Computed properties of AgGaSn (R3m)

AgGaSn was derived from AgInSn (R3m; itself made from In by substitution) by replacing In by Ga.

Method
The geometry is from r2SCAN (our DFT code, 500 eV cutoff) under symmetry constraints. Values from PBEsol (our DFT code), the machine-learned potential PET-MAD-S 1.6 and PBE (VASP) follow a separate relaxation.

Computing times, on virtual CPUs of a shared Intel Xeon (Granite Rapids) server
Method | k-points | One run
r2SCAN (our DFT code) | 13×13×13 | 2.4 min on 1 CPU
r2SCAN (VASP) | 13×13×13 | not given
PBEsol (our DFT code) | 13×13×13 | 1.7 min on 1 CPU
PBE (VASP) | 13×13×13 | not given
r2SCAN+SOC (our DFT code) | 13×13×13 | 10 min on 1 CPU
PET-MAD-S 1.6 | n/a | under 1 s on 1 CPU
One run is the wall time to compute the 3-atom cell from scratch, at fixed geometry with those k-points, plus any analysis of its bands, orbitals and charges, which differs between methods.

A machine-learned potential finds that this structure, once disturbed, distorts and gains at least 32 meV per atom. The density of states is a broadened average over interpolated bands, and can be 20% or more from the value at the Fermi level itself. The Fermi velocity is from interpolated bands, which at times puts it 10 to 20% too low.

Structure
{"space_group": "R3m (No. 160, hexagonal axes)", "abc_angstrom": [3.391, 3.391, 19.207], "angles": [90, 90, 120], "sites": [["Ag", "3a", 0, 0, 0.7846], ["Ga", "3a", 0, 0, 0.2162], ["Sn", "3a", 0, 0, 0.9991]]}

Properties
Formation energy (eV/atom): r2SCAN gives 0.187, PBEsol gives 0.071, PET-MAD-S 1.6 gives 0.179, PBE gives 0.081
Volume per atom (Å³): r2SCAN gives 21.25, PBEsol gives 20.58, PET-MAD-S 1.6 gives 21.00, PBE gives 21.94
Density of states at E_F (states/eV per atom): r2SCAN gives 0.36, PBEsol gives 0.39, PBE gives 0.40
Highest phonon at Γ (cm⁻¹): PBEsol gives 163, PET-MAD-S 1.6 gives 159
Mean Fermi velocity (10⁵ m/s): r2SCAN gives 10.7, PBEsol gives 10.2, PBE gives 10.0

It has no band gap in r2SCAN.

Stability
At 0 K, PBEsol finds almost no stiffness against one strain. In r2SCAN it is unstable against its elements.